Computed properties of ZrNiSi2 (P4/mmm)

ZrNiSi2 was derived from TiNiSi2 (Pmc21; itself made from TiSi by substitution) by replacing Ti by Zr.

Method
PBEsol: plane-wave DFT (GPAW), gave the structure
MACE-MPA-0: machine-learned potential, relaxed for itself
LAK: meta-GGA DFT (VASP), relaxed for itself
PBE: plane-wave DFT (VASP), relaxed for itself

Computing times, on virtual CPUs of a shared server
Method | k-points | One run
PBEsol (GPAW) | 11×11×12 | 1.7 min on 2 CPUs
PBE (VASP) | 11×11×12 | not given
LAK (VASP) | 11×11×12 | not given
MACE-MPA-0 | n/a | under 1 s on 1 CPU
One run is the wall time to compute the 4-atom cell from scratch, at fixed geometry with those k-points, plus any analysis of its bands, orbitals and charges, which differs between methods.

A machine-learned potential finds that this structure, once disturbed, distorts and gains at least 160 meV per atom. The density of states is a broadened average over interpolated bands, and can be 20% or more from the value at the Fermi level itself. The properties listed below are for a state with no moment on Ni. The Fermi velocity is from interpolated bands, which at times puts it 10 to 20% too low.

Structure
{"space_group": "P4/mmm (No. 123)", "abc_angstrom": [3.902, 3.902, 3.716], "angles": [90, 90, 90], "sites": [["Si", "2f", 0, 0.5, 0], ["Zr", "1b", 0, 0, 0.5], ["Ni", "1d", 0.5, 0.5, 0.5]]}

Stability
At 0 K, local-orbital WC in the program SIESTA finds it unstable, with imaginary vibration at the zone centre (down to 77i cm⁻¹).

Properties
Property | PBEsol | MACE-MPA-0 | LAK | PBE
Formation energy (eV/atom) | −0.567 | −0.481 | −0.318 | −0.481
Volume per atom (Å³) | 14.14 | 14.29 | 14.73 | 14.61
Bulk modulus (GPa) | n/a | 162 | n/a | n/a
Density of states at E_F (states/eV per atom) | 0.47 | n/a | 0.47 | 0.49
Highest phonon at Γ (cm⁻¹) | n/a | 309 | n/a | n/a
Mean Fermi velocity (10⁵ m/s) | 4.8 | n/a | 4.9 | 4.7

It has no band gap in PBEsol, and the states at the Fermi level are mainly Ni d and Zr d.